Relaxed structures: TaNbN2

In TaNbN2, every N atom was replaced by C or P. Each began in the structure of TaNbN2, and the atoms and the lattice relaxed within its symmetry.

TaNbP2 (P-6m2), relaxed in PBE (VASP):
{"group": "P-6m2", "cell": {"a": 3.324, "c": 13.349}, "sites": [["Nb", "2g", 0, 0, 0.375], ["P", "1e", "2/3", "1/3", 0], ["P", "1f", "2/3", "1/3", 0.5], ["P", "2i", "2/3", "1/3", 0.2501], ["Ta", "2g", 0, 0, 0.125]]}

TaNbC2 (P-6m2), held on the lattice of TaNbN2, relaxed in PBE (VASP):
{"group": "P-6m2", "cell": {"a": 2.956, "c": 11.566}, "sites": [["C", "1e", "2/3", "1/3", 0], ["C", "1f", "2/3", "1/3", 0.5], ["C", "2i", "2/3", "1/3", 0.25], ["Nb", "2g", 0, 0, 0.3752], ["Ta", "2g", 0, 0, 0.1252]]}
